Relaxed structures: InAlAsSb

In InAlAsSb, one In atom in 8 (next to 1 As and 3 Sb) was replaced by Zn, Cd or Pb. All runs used one cell of 32 atoms, in which the atoms and the lattice relaxed.

Zn substituting for In (next to 1 As and 3 Sb) in InAlAsSb (R3m), 1 in 8, spin-polarized, relaxed in r2SCAN (VASP):
{"group": "R3m", "cell": {"a": 8.584, "c": 42.711}, "sites": [["Al", "3a", 0, 0, 0.2473], ["Al", "3a", 0, 0, 0.9978], ["Al", "9b", 0.1668, 0.3335, 0.5804], ["Al", "9b", 0.1671, 0.3342, 0.3321], ["As", "3a", 0, 0, 0.5643], ["As", "3a", 0, 0, 0.8122], ["As", "9b", 0, 0.5, 0.5642], ["As", "9b", 0.0007, 0.5004, 0.8146], ["In", "3a", 0, 0, 0.502], ["In", "9b", 0.0048, 0.5024, 0.5017], ["In", "9b", 0.17, 0.34, 0.0866], ["Sb", "3a", 0, 0, 0.06], ["Sb", "3a", 0, 0, 0.3104], ["Sb", "9b", 0.0008, 0.5004, 0.3097], ["Sb", "9b", 0.1776, 0.3552, 0.3943], ["Zn", "3a", 0, 0, 0.7557]]}

Zn substituting for In (next to 1 As and 3 Sb) in InAlAsSb (R3m), 1 in 8, spin-polarized, relaxed in PBEsol (VASP):
{"group": "R3m", "cell": {"a": 8.56, "c": 42.568}, "sites": [["Al", "3a", 0, 0, 0.0021], ["Al", "3a", 0, 0, 0.7527], ["Al", "9b", 0.0001, 0.5001, 0.7531], ["Al", "9b", 0.001, 0.5005, 0.0011], ["As", "3a", 0, 0, 0.1877], ["As", "3a", 0, 0, 0.4358], ["As", "9b", 0.0001, 0.5001, 0.4359], ["As", "9b", 0.167, 0.3341, 0.5189], ["In", "3a", 0, 0, 0.4981], ["In", "9b", 0.0077, 0.5038, 0.2469], ["In", "9b", 0.1689, 0.3378, 0.8316], ["Sb", "3a", 0, 0, 0.6895], ["Sb", "3a", 0, 0, 0.9398], ["Sb", "9b", 0.0238, 0.5119, 0.9389], ["Sb", "9b", 0.1671, 0.3341, 0.0237], ["Zn", "3a", 0, 0, 0.2441]]}

Cd substituting for In (next to 1 As and 3 Sb) in InAlAsSb (R3m), 1 in 8, spin-polarized, relaxed in r2SCAN (VASP):
{"group": "R3m", "cell": {"a": 8.61, "c": 43.006}, "sites": [["Al", "3a", 0, 0, 0.2474], ["Al", "3a", 0, 0, 0.9977], ["Al", "9b", 0.0007, 0.5004, 0.9978], ["Al", "9b", 0.1667, 0.3335, 0.5804], ["As", "3a", 0, 0, 0.5641], ["As", "3a", 0, 0, 0.8165], ["As", "9b", 0.0006, 0.5003, 0.8145], ["As", "9b", 0.1674, 0.3347, 0.8979], ["Cd", "3a", 0, 0, 0.7568], ["In", "3a", 0, 0, 0.502], ["In", "9b", 0.0005, 0.5003, 0.5026], ["In", "9b", 0.1687, 0.3373, 0.0866], ["Sb", "3a", 0, 0, 0.0599], ["Sb", "3a", 0, 0, 0.3095], ["Sb", "9b", 0.0002, 0.5001, 0.3095], ["Sb", "9b", 0.1709, 0.3419, 0.3928]]}

Cd substituting for In (next to 1 As and 3 Sb) in InAlAsSb (R3m), 1 in 8, spin-polarized, relaxed in PBEsol (VASP):
{"group": "R3m", "cell": {"a": 8.585, "c": 42.907}, "sites": [["Al", "3a", 0, 0, 0.2473], ["Al", "3a", 0, 0, 0.9978], ["Al", "9b", 0.0005, 0.5002, 0.9978], ["Al", "9b", 0.1667, 0.3334, 0.5802], ["As", "3a", 0, 0, 0.564], ["As", "3a", 0, 0, 0.8165], ["As", "9b", 0.0005, 0.5003, 0.8144], ["As", "9b", 0.1674, 0.3348, 0.8978], ["Cd", "3a", 0, 0, 0.7572], ["In", "3a", 0, 0, 0.502], ["In", "9b", 0.0001, 0.5001, 0.5026], ["In", "9b", 0.169, 0.3381, 0.0866], ["Sb", "3a", 0, 0, 0.06], ["Sb", "3a", 0, 0, 0.3096], ["Sb", "9b", 0.0001, 0.5, 0.3094], ["Sb", "9b", 0.1719, 0.3438, 0.3929]]}

Pb substituting for In (next to 1 As and 3 Sb) in InAlAsSb (R3m), 1 in 8, relaxed in r2SCAN (VASP):
{"group": "R3m", "cell": {"a": 8.699, "c": 42.928}, "sites": [["Al", "3a", 0, 0, 0.0025], ["Al", "3a", 0, 0, 0.7532], ["Al", "9b", 0.0001, 0.5001, 0.7532], ["Al", "9b", 0.1672, 0.3343, 0.3365], ["As", "3a", 0, 0, 0.1822], ["As", "3a", 0, 0, 0.4353], ["As", "9b", 0.0008, 0.5004, 0.435], ["As", "9b", 0.1667, 0.3335, 0.518], ["In", "3a", 0, 0, 0.4976], ["In", "9b", 0.0019, 0.5009, 0.497], ["In", "9b", 0.1685, 0.337, 0.5792], ["Pb", "3a", 0, 0, 0.247], ["Sb", "3a", 0, 0, 0.691], ["Sb", "3a", 0, 0, 0.9402], ["Sb", "9b", 0.0003, 0.5002, 0.6903], ["Sb", "9b", 0.1734, 0.3469, 0.2744]]}

Pb substituting for In (next to 1 As and 3 Sb) in InAlAsSb (R3m), 1 in 8, relaxed in PBEsol (VASP):
{"group": "R3m", "cell": {"a": 8.68, "c": 42.735}, "sites": [["Al", "3a", 0, 0, 0.0025], ["Al", "3a", 0, 0, 0.7535], ["Al", "9b", 0.0001, 0.5001, 0.7534], ["Al", "9b", 0.1671, 0.3343, 0.3365], ["As", "3a", 0, 0, 0.183], ["As", "3a", 0, 0, 0.4353], ["As", "9b", 0.0003, 0.5001, 0.435], ["As", "9b", 0.1667, 0.3335, 0.5177], ["In", "3a", 0, 0, 0.4975], ["In", "9b", 0.0012, 0.5006, 0.4971], ["In", "9b", 0.1689, 0.3379, 0.5789], ["Pb", "3a", 0, 0, 0.2476], ["Sb", "3a", 0, 0, 0.691], ["Sb", "3a", 0, 0, 0.9401], ["Sb", "9b", 0.0003, 0.5002, 0.6904], ["Sb", "9b", 0.1743, 0.3485, 0.2742]]}
